Zr2TaNbGe2 (Immm)

The starting structure is a calculated one from the Open Quantum Materials Database.

Method
The geometry is from r2SCAN (VASP, 500 eV cutoff) under symmetry constraints. Values from PBEsol (VASP) and the machine-learned potential PET-OMAD-S follow a separate relaxation.

Computing times, on virtual CPUs of a shared Intel Xeon server
Method | k-points | One run
r2SCAN (VASP) | 10×10×10 | not given
r2SCAN (GPAW) | 10×10×10 | 20 min on 8 CPUs
PBEsol (VASP) | 10×10×10 | not given
PET-OMAD-S | n/a | under 1 s on 1 CPU
PBEsol+DMFT (w2dynamics) | 10×10×10 | not given
One run is the wall time to compute the 6-atom cell from scratch, at fixed geometry with those k-points, plus any analysis of its bands, orbitals and charges, which differs between methods. DMFT's k-points and times are for primitive cells, which can have fewer atoms, and one run covers its bands and all the iterations of its loop.

The density of states is a broadened average over interpolated bands, and can be 20% or more from the value at the Fermi level itself. A review of the runs doubts the density of states, as the average over energy may be far from the value at the Fermi level itself, and can even change the other way.

Structure
The crystal is orthorhombic (Immm). Its primitive cell in extended XYZ format, in Å:
6
Lattice="0 -3.8462 0 -3.8922 0 0 1.9461 1.9231 -7.4645" pbc="T T T"
Ge -1.946 -1.923 -5.457
Ge 0 0 -2.008
Zr -1.946 -1.923 -2.639
Zr 0 0 -4.825
Nb -1.946 0 0
Ta 0 -1.923 0

Properties
Property | Method and value
Formation energy (eV/atom) | r2SCAN gives −0.752, PBEsol gives −0.735, PET-OMAD-S gives −0.730
Volume per atom (Å³) | r2SCAN gives 18.62, PBEsol gives 18.16, PET-OMAD-S gives 18.21
Bulk modulus (GPa) | PET-OMAD-S gives 141
Density of states at E_F (states/eV per atom) | r2SCAN gives 0.45, PBEsol gives 0.47

It has no band gap in r2SCAN, and the states at the Fermi level are mainly Zr d, Nb d and Ta d. Dynamical mean-field theory (PBEsol+DMFT in w2dynamics; U = 3 eV and J = 0.48 eV on Nb d) describes the paramagnet at 600 K. Such results depend on U and J. The paramagnet is a Fermi liquid. It has a mass enhancement of 1.0 and no large unscreened d moment.

Stability
At 0 K, PET-OMAD-S finds no imaginary vibration in a supercell of 24 atoms.